Relaxed structures: WSeS

Sheets with different numbers of (0001) layers were taken from layered WSeS, stacked as in the bulk. Indices refer to the conventional cell of the ordered crystal (P-3m1). Each sheet stands free in vacuum, and its atoms and in-plane lattice relaxed.

A sheet of WSeS (P-3m1), 3 layers, relaxed in PBE+D3(BJ):
9
Lattice="3.2173 0 0 -1.6087 2.7863 0 0 0 28.7323" pbc="T T F"
S 1.609 0.929 6.489
W 0 1.858 8.033
Se 1.609 0.929 9.751
Se 0 1.858 12.801
W 1.609 0.929 14.519
S 0 1.858 16.059
S 1.609 0.929 18.982
W 0 1.858 20.523
Se 1.609 0.929 22.242

A sheet of WSeS (P-3m1), 5 layers, relaxed in PBE+D3(BJ):
15
Lattice="3.2165 0 0 -1.6083 2.7856 0 0 0 41.2055" pbc="T T F"
S 1.608 0.929 6.486
W 0 1.857 8.03
Se 1.608 0.929 9.749
Se 0 1.857 12.798
W 1.608 0.929 14.516
S 0 1.857 16.057
S 1.608 0.929 18.973
W 0 1.857 20.514
Se 1.608 0.929 22.232
Se 0 1.857 25.277
W 1.608 0.929 26.994
S 0 1.857 28.535
S 1.608 0.929 31.457
W 0 1.857 32.998
Se 1.608 0.929 34.718
